Relaxed structures: CaCo2As2

One point defect at a time was put into CaCo2As2: Co vacancy; As vacancy. The perfect cell has 25 atoms. Its lattice was held, and the atoms relaxed.

A neutral Co vacancy in CaCo2As2 (I4/mmm), 25-atom cell, spin-polarized, relaxed in r2SCAN (VASP):
{"group": "I-4", "cell": {"a": 8.963, "c": 10.103}, "sites": [["As", "4e", 0, 0, 0.3639], ["As", "8g", 0.0966, 0.6945, 0.8574], ["As", "8g", 0.0991, 0.6995, 0.135], ["Ca", "2a", 0, 0, 0], ["Ca", "8g", 0.1004, 0.6979, 0.5026], ["Co", "2c", 0, 0.5, 0.25], ["Co", "8g", 0.1017, 0.1972, 0.7491], ["Co", "8g", 0.1024, 0.1993, 0.2488]]}

A neutral Co vacancy in CaCo2As2 (I4/mmm), 25-atom cell, spin-polarized, relaxed in PBEsol (VASP):
{"group": "I-4", "cell": {"a": 8.84, "c": 10.089}, "sites": [["As", "4e", 0, 0, 0.3659], ["As", "8g", 0.0933, 0.6882, 0.8569], ["As", "8g", 0.0979, 0.7, 0.1319], ["Ca", "2a", 0, 0, 0], ["Ca", "8g", 0.1009, 0.6986, 0.5009], ["Co", "2c", 0, 0.5, 0.25], ["Co", "8g", 0.1027, 0.1955, 0.749], ["Co", "8g", 0.1055, 0.1987, 0.2487]]}

A neutral As vacancy in CaCo2As2 (I4/mmm), 25-atom cell, spin-polarized, relaxed in r2SCAN (VASP):
{"group": "I4", "cell": {"a": 8.963, "c": 10.103}, "sites": [["As", "2a", 0, 0, 0.9663], ["As", "8c", 0.1027, 0.6977, 0.4649], ["As", "8c", 0.1081, 0.6978, 0.7383], ["Ca", "2a", 0, 0, 0.6036], ["Ca", "8c", 0.0981, 0.7024, 0.0998], ["Co", "4b", 0, 0.5, 0.3512], ["Co", "8c", 0.0886, 0.1809, 0.3475], ["Co", "8c", 0.0946, 0.2012, 0.848]]}
